Relaxed structures: Ta2Ru3Co3

In Ta2Ru3Co3, one Ta atom in 8 (next to 8 Co and 4 Ru) was replaced by Zr or Nb. All runs used one cell of 32 atoms, in which the atoms and the lattice relaxed.

Ta2Ru3Co3 (P-4m2), relaxed in r2SCAN:
{"group": "P-4m2", "cell": {"a": 3.763, "c": 7.443}, "sites": [["Co", "1c", 0.5, 0.5, 0.5], ["Co", "2g", 0, 0.5, 0.2572], ["Ru", "1b", 0.5, 0.5, 0], ["Ru", "2g", 0, 0.5, 0.7436], ["Ta", "1a", 0, 0, 0], ["Ta", "1d", 0, 0, 0.5]]}

Ta2Ru3Co3 (P-4m2), relaxed in PBEsol:
{"group": "P-4m2", "cell": {"a": 3.745, "c": 7.425}, "sites": [["Co", "1c", 0.5, 0.5, 0.5], ["Co", "2g", 0, 0.5, 0.2564], ["Ru", "1b", 0.5, 0.5, 0], ["Ru", "2g", 0, 0.5, 0.7439], ["Ta", "1a", 0, 0, 0], ["Ta", "1d", 0, 0, 0.5]]}

Ta2Ru3Co3 (P-4m2), relaxed in r2SCAN+rVV10:
{"group": "P-4m2", "cell": {"a": 3.752, "c": 7.421}, "sites": [["Co", "1c", 0.5, 0.5, 0.5], ["Co", "2g", 0, 0.5, 0.2572], ["Ru", "1b", 0.5, 0.5, 0], ["Ru", "2g", 0, 0.5, 0.7436], ["Ta", "1a", 0, 0, 0], ["Ta", "1d", 0, 0, 0.5]]}

Zr substituting for Ta (next to 8 Co and 4 Ru) in Ta2Ru3Co3 (P-4m2), 1 in 8, relaxed in r2SCAN:
{"group": "I-4m2", "cell": {"a": 7.541, "c": 14.934}, "sites": [["Co", "8g", 0.2458, 0.2458, 0.5], ["Co", "8i", 0, 0.2485, 0.3782], ["Co", "8i", 0, 0.2545, 0.8766], ["Ru", "8h", 0.2495, 0.2505, 0.75], ["Ru", "8i", 0, 0.2498, 0.6222], ["Ru", "8i", 0, 0.2545, 0.1236], ["Ta", "2b", 0, 0, 0.5], ["Ta", "2c", 0, 0.5, 0.25], ["Ta", "2d", 0, 0.5, 0.75], ["Ta", "4e", 0, 0, 0.2488], ["Ta", "4f", 0, 0.5, 0], ["Zr", "2a", 0, 0, 0]]}

Zr substituting for Ta (next to 8 Co and 4 Ru) in Ta2Ru3Co3 (P-4m2), 1 in 8, relaxed in PBEsol:
{"group": "I-4m2", "cell": {"a": 7.503, "c": 14.895}, "sites": [["Co", "8g", 0.2459, 0.2459, 0.5], ["Co", "8i", 0, 0.2486, 0.3778], ["Co", "8i", 0, 0.2544, 0.8763], ["Ru", "8h", 0.2496, 0.2504, 0.75], ["Ru", "8i", 0, 0.2498, 0.6223], ["Ru", "8i", 0, 0.2541, 0.1235], ["Ta", "2b", 0, 0, 0.5], ["Ta", "2c", 0, 0.5, 0.25], ["Ta", "2d", 0, 0.5, 0.75], ["Ta", "4e", 0, 0, 0.2488], ["Ta", "4f", 0, 0.5, 0.0001], ["Zr", "2a", 0, 0, 0]]}

Zr substituting for Ta (next to 8 Co and 4 Ru) in Ta2Ru3Co3 (P-4m2), 1 in 8, relaxed in r2SCAN+rVV10:
{"group": "I-4m2", "cell": {"a": 7.521, "c": 14.884}, "sites": [["Co", "8g", 0.2459, 0.2459, 0.5], ["Co", "8i", 0, 0.2486, 0.3782], ["Co", "8i", 0, 0.2544, 0.8766], ["Ru", "8h", 0.2495, 0.2505, 0.75], ["Ru", "8i", 0, 0.2497, 0.6222], ["Ru", "8i", 0, 0.2544, 0.1235], ["Ta", "2b", 0, 0, 0.5], ["Ta", "2c", 0, 0.5, 0.25], ["Ta", "2d", 0, 0.5, 0.75], ["Ta", "4e", 0, 0, 0.2488], ["Ta", "4f", 0, 0.5, 0], ["Zr", "2a", 0, 0, 0]]}

Nb substituting for Ta (next to 8 Co and 4 Ru) in Ta2Ru3Co3 (P-4m2), 1 in 8, relaxed in r2SCAN:
{"group": "I-4m2", "cell": {"a": 7.525, "c": 14.89}, "sites": [["Co", "8g", 0.2497, 0.2497, 0.5], ["Co", "8i", 0, 0.2502, 0.3786], ["Co", "8i", 0, 0.2503, 0.8785], ["Nb", "2a", 0, 0, 0], ["Ru", "8h", 0.2499, 0.2501, 0.25], ["Ru", "8i", 0, 0.25, 0.1218], ["Ru", "8i", 0, 0.25, 0.6219], ["Ta", "2b", 0, 0, 0.5], ["Ta", "2c", 0, 0.5, 0.25], ["Ta", "2d", 0, 0.5, 0.75], ["Ta", "4e", 0, 0, 0.2499], ["Ta", "4f", 0, 0.5, 0]]}

Nb substituting for Ta (next to 8 Co and 4 Ru) in Ta2Ru3Co3 (P-4m2), 1 in 8, relaxed in PBEsol:
{"group": "I-4m2", "cell": {"a": 7.489, "c": 14.847}, "sites": [["Co", "8g", 0.2498, 0.2498, 0.5], ["Co", "8i", 0, 0.2501, 0.8782], ["Co", "8i", 0, 0.2502, 0.3782], ["Nb", "2a", 0, 0, 0], ["Ru", "8h", 0.2499, 0.2501, 0.25], ["Ru", "8i", 0, 0.2498, 0.1219], ["Ru", "8i", 0, 0.25, 0.622], ["Ta", "2b", 0, 0, 0.5], ["Ta", "2c", 0, 0.5, 0.25], ["Ta", "2d", 0, 0.5, 0.75], ["Ta", "4e", 0, 0, 0.2499], ["Ta", "4f", 0, 0.5, 0]]}

Nb substituting for Ta (next to 8 Co and 4 Ru) in Ta2Ru3Co3 (P-4m2), 1 in 8, relaxed in r2SCAN+rVV10:
{"group": "I-4m2", "cell": {"a": 7.504, "c": 14.843}, "sites": [["Co", "8g", 0.2497, 0.2497, 0.5], ["Co", "8i", 0, 0.2502, 0.3786], ["Co", "8i", 0, 0.2503, 0.8785], ["Nb", "2a", 0, 0, 0], ["Ru", "8h", 0.2499, 0.2501, 0.25], ["Ru", "8i", 0, 0.25, 0.1218], ["Ru", "8i", 0, 0.25, 0.6219], ["Ta", "2b", 0, 0, 0.5], ["Ta", "2c", 0, 0.5, 0.25], ["Ta", "2d", 0, 0.5, 0.75], ["Ta", "4e", 0, 0, 0.2499], ["Ta", "4f", 0, 0.5, 0]]}
